Relaxed structures: AgPb2ClBr4

In AgPb2ClBr4, one Pb atom in 6 was replaced by In, Sn or Bi. All runs used one cell of 24 atoms, in which the atoms and the lattice relaxed.

AgPb2ClBr4 (C2/m), relaxed in r2SCAN:
{"group": "C2/m", "cell": {"a": 13.144, "b": 4.223, "c": 8.895, "beta": 113.44}, "sites": [["Ag", "2a", 0, 0, 0], ["Br", "4i", 0.127, 0.5, 0.9382], ["Br", "4i", 0.1673, 0, 0.3193], ["Cl", "2d", 0, 0.5, 0.5], ["Pb", "4i", 0.1736, 0, 0.702]]}

In substituting for Pb in AgPb2ClBr4 (C2/m), 1 in 6, spin-polarized, relaxed in r2SCAN:
24
Lattice="-4.4126 0 7.8216 6.5266 -6.2928 0.7389 6.5266 6.2928 0.7389" pbc="T T T"
Ag 6.445 -2.098 0.746
Br 4.575 -4.226 1.005
Br 4.575 0.031 1.005
Br 4.703 4.195 1.085
Br 0.816 -0.044 2.707
Pb 2.892 2.079 2.829
Pb 3.066 -2.098 3.025
Br 7.233 -2.098 3.412
Br 7.342 2.141 3.446
Pb 9.419 0.019 3.567
Cl 4.216 -4.382 4.583
Cl 4.216 0.187 4.583
Cl 4.339 4.195 4.602
Pb -0.887 -0.014 5.704
Br 1.355 -2.098 5.794
Br 1.292 2.159 5.815
Pb 5.639 2.112 6.443
Br 7.819 -0.061 6.554
In 5.896 -2.098 7.005
Br 4.064 -4.139 8.16
Br 4.064 -0.056 8.16
Br 4.047 4.195 8.175
Ag 2.177 -6.222 8.549
Ag 2.177 2.027 8.549

In substituting for Pb in AgPb2ClBr4 (C2/m), 1 in 6, spin-polarized, relaxed in PBEsol:
24
Lattice="-4.3079 0 7.5929 6.4166 -6.219 0.7425 6.4166 6.219 0.7425" pbc="T T T"
Ag 6.341 -2.073 0.771
Br 4.516 -4.192 0.978
Br 4.516 0.046 0.978
Br 4.6 4.146 1.057
Br 0.764 -0.032 2.655
Pb 2.866 2.069 2.778
Pb 3.006 -2.073 2.856
Br 7.086 -2.073 3.387
Br 7.18 2.105 3.398
Pb 9.283 0.004 3.521
Cl 4.196 -4.261 4.493
Cl 4.196 0.115 4.493
Cl 4.261 4.146 4.523
Pb -0.811 0.001 5.533
Br 1.382 -2.073 5.655
Br 1.335 2.134 5.655
Pb 5.605 2.072 6.275
Br 7.752 -0.061 6.397
In 5.725 -2.073 6.673
Ag -4.248 0.029 7.572
Br 3.994 -4.103 7.987
Br 3.994 -0.043 7.987
Br 4.024 4.146 8.052
Ag 2.169 2.044 8.315

Sn substituting for Pb in AgPb2ClBr4 (C2/m), 1 in 6, relaxed in r2SCAN:
24
Lattice="-4.4551 0 7.7582 6.5462 -6.3324 0.714 6.5462 6.3324 0.714" pbc="T T T"
Ag 6.576 -6.287 0.737
Ag 6.576 2.065 0.737
Br 4.65 4.222 0.934
Br 4.602 -4.229 1.008
Br 4.602 0.007 1.008
Br 0.808 -0.045 2.71
Pb 2.9 2.075 2.758
Pb 3.052 -2.111 2.921
Br 7.262 -2.111 3.389
Br 7.354 2.156 3.424
Pb 9.446 0.036 3.472
Cl 4.353 4.222 4.533
Cl 4.226 -4.39 4.556
Cl 4.226 0.168 4.556
Pb -0.911 -0.029 5.685
Br 1.331 -2.111 5.758
Br 1.292 2.158 5.766
Pb 5.635 2.14 6.399
Br 7.838 -0.047 6.48
Sn 5.864 -2.111 6.675
Br 4.034 -4.227 8.134
Br 4.034 0.006 8.134
Br 4.037 4.222 8.123
Ag 2.087 -2.111 8.458

Sn substituting for Pb in AgPb2ClBr4 (C2/m), 1 in 6, relaxed in PBEsol:
24
Lattice="-4.3164 0 7.5462 6.4176 -6.2521 0.7376 6.4176 6.2521 0.7376" pbc="T T T"
Ag 0.024 0.015 0.007
Ag 6.413 -2.084 0.742
Ag 6.442 2.069 0.745
Br 4.529 -4.184 0.996
Br 4.529 0.015 0.996
Br 4.537 4.168 0.95
Br 0.753 -0.021 2.662
Pb 2.886 2.072 2.731
Pb 2.964 -2.084 2.8
Br 7.114 -2.084 3.394
Br 7.17 2.105 3.4
Pb 9.304 0.012 3.468
Cl 4.219 -4.239 4.501
Cl 4.219 0.071 4.501
Cl 4.271 4.168 4.478
Pb -0.823 -0.006 5.53
Br 1.371 -2.084 5.631
Br 1.334 2.13 5.628
Pb 5.595 2.09 6.267
Sn 5.691 -2.084 6.399
Br 7.752 -0.046 6.366
Br 3.994 -4.162 7.997
Br 3.994 -0.006 7.997
Br 3.998 4.168 8.015

Bi substituting for Pb in AgPb2ClBr4 (C2/m), 1 in 6, spin-polarized, relaxed in r2SCAN:
24
Lattice="-5.182 0 8.403 6.8027 -6.2535 0.2788 6.8027 6.2535 0.2788" pbc="T T T"
Ag 6.725 -6.222 0.381
Ag 6.725 2.053 0.381
Br 4.815 -4.109 0.817
Br 4.815 -0.06 0.817
Br 4.847 4.169 0.917
Pb 3.096 2.108 2.341
Pb 2.924 -2.085 2.442
Pb 9.899 -0.023 2.62
Br 0.885 0.02 2.707
Br 7.774 -2.085 2.793
Br 7.688 2.064 2.986
Cl 4.177 -4.11 4.567
Cl 4.177 -0.059 4.567
Cl 4.151 4.169 4.614
Bi 5.729 -2.085 5.733
Br 0.658 -2.085 6.06
Br 0.759 2.056 6.097
Pb -1.515 -0.031 6.291
Br 7.562 0.029 6.375
Pb 5.288 2.115 6.57
Br 3.591 -4.253 8.248
Br 3.591 0.084 8.248
Br 3.56 4.169 8.216
Ag 1.752 -2.085 8.539

Bi substituting for Pb in AgPb2ClBr4 (C2/m), 1 in 6, spin-polarized, relaxed in PBEsol:
24
Lattice="-5.019 0 8.1856 6.6616 -6.1774 0.3165 6.6616 6.1774 0.3165" pbc="T T T"
Ag 6.599 -6.139 0.421
Ag 6.599 2.02 0.421
Br 4.719 -4.054 0.819
Br 4.719 -0.064 0.819
Br 4.762 4.118 0.878
Pb 3.052 2.089 2.347
Pb 2.89 -2.059 2.433
Br 0.841 0.033 2.666
Pb 9.713 -0.03 2.663
Br 7.566 -2.059 2.799
Br 7.502 2.026 2.982
Cl 4.105 -4.072 4.484
Cl 4.105 -0.046 4.484
Cl 4.085 4.118 4.503
Bi 5.631 -2.059 5.687
Br 0.738 -2.059 5.916
Br 0.816 2.038 5.971
Pb -1.434 -0.027 6.129
Br 7.477 0.021 6.287
Pb 5.228 2.086 6.445
Br 3.57 -4.19 8.077
Br 3.57 0.071 8.077
Br 3.528 4.118 8.056
Ag 1.779 -2.059 8.364
